Relaxed structures: Ti2Ag

Films of Ti2Ag were cut with (001), (110) or (101) faces. Each has the bulk's composition, and bare surfaces. Indices refer to the conventional cell of the ordered crystal (I4/mmm). On the cubic axes of the simpler crystal in which Ti and Ag aren't told apart, (001) is of the type {100}, (110) is of the type {100} and (101) is of the type {331}. The in-plane lattice was held at the bulk's, and all atoms relaxed.

The (110) surface of Ti2Ag (I4/mmm), 10.4 Å film, relaxed in PBE (Quantum ESPRESSO):
15
Lattice="6.3701 -0.0075 0 -1.3547 3.9348 0 0 0 21.3035" pbc="T T F"
Ag -0.677 1.967 6.532
Ti 1.946 0.67 6.603
Ti 3.07 3.258 6.603
Ti 3.739 1.287 8.547
Ti 1.277 2.64 8.547
Ag 0 0 8.584
Ti 1.972 0.679 10.652
Ag -0.677 1.967 10.652
Ti 3.043 3.248 10.652
Ag 0 0 12.72
Ti 3.739 1.287 12.757
Ti 1.277 2.64 12.757
Ti 1.946 0.67 14.701
Ti 3.07 3.258 14.701
Ag -0.677 1.967 14.772

The (101) surface of Ti2Ag (I4/mmm), 11.4 Å film, relaxed in PBE (Quantum ESPRESSO):
12
Lattice="6.3701 -0.0051 0 -0.6774 2.8636 0 0 0 23.4255" pbc="T T F"
Ti 1.525 1.873 6.676
Ag 5.036 2.703 7.264
Ti 3.16 0.747 8.441
Ti 0.61 1.656 9.276
Ag 4.407 2.554 10.324
Ti 2.358 0.558 11.191
Ti -0.04 1.502 12.235
Ag 3.604 2.364 13.102
Ti 1.708 0.404 14.149
Ti 5.528 1.308 14.984
Ag 2.974 2.215 16.161
Ti 0.793 0.188 16.75
